Relaxed structures: Pb5S3Se2

In Pb5S3Se2, every Pb atom was replaced by Ge, Cd or Sn. Each began in the structure of Pb5S3Se2, and the atoms and the lattice relaxed within its symmetry.

Cd5S3Se2 (Immm), relaxed in PBEsol:
{"group": "Immm", "cell": {"a": 3.871, "b": 5.502, "c": 19.439}, "sites": [["Cd", "2c", 0, 0, 0.5], ["Cd", "4i", 0, 0, 0.0962], ["Cd", "4i", 0, 0, 0.3061], ["S", "2b", 0, 0.5, 0.5], ["S", "4j", 0, 0.5, 0.0966], ["Se", "4j", 0, 0.5, 0.3005]]}
